Relaxed structures: ZnSiP2

In ZnSiP2, a fraction x of the Si atoms was replaced by Ge. Every composition used one cell of 8 atoms with 2 of these sites, and the atoms and the lattice relaxed.

ZnSiP2 (I-42d), relaxed in HSE12s:
{"group": "I-42d", "cell": {"a": 5.407, "c": 10.453}, "sites": [["P", "8d", 0.2287, 0.25, 0.625], ["Si", "4b", 0, 0, 0.5], ["Zn", "4a", 0, 0, 0]]}

Zn2SiGeP4 (I-4), relaxed in HSE06:
{"group": "I-4", "cell": {"a": 5.439, "c": 10.602}, "sites": [["Ge", "2b", 0, 0, 0.5], ["P", "8g", 0.2363, 0.2563, 0.6277], ["Si", "2d", 0, 0.5, 0.75], ["Zn", "2a", 0, 0, 0], ["Zn", "2c", 0, 0.5, 0.25]]}

Zn2SiGeP4 (I-4), relaxed in HSE12s:
{"group": "I-4", "cell": {"a": 5.443, "c": 10.59}, "sites": [["Ge", "2b", 0, 0, 0.5], ["P", "8g", 0.2349, 0.2562, 0.6276], ["Si", "2d", 0, 0.5, 0.75], ["Zn", "2a", 0, 0, 0], ["Zn", "2c", 0, 0.5, 0.25]]}

ZnGeP2 (I-42d), relaxed in HSE12s:
{"group": "I-42d", "cell": {"a": 5.478, "c": 10.732}, "sites": [["Ge", "4b", 0, 0, 0.5], ["P", "8d", 0.241, 0.25, 0.625], ["Zn", "4a", 0, 0, 0]]}
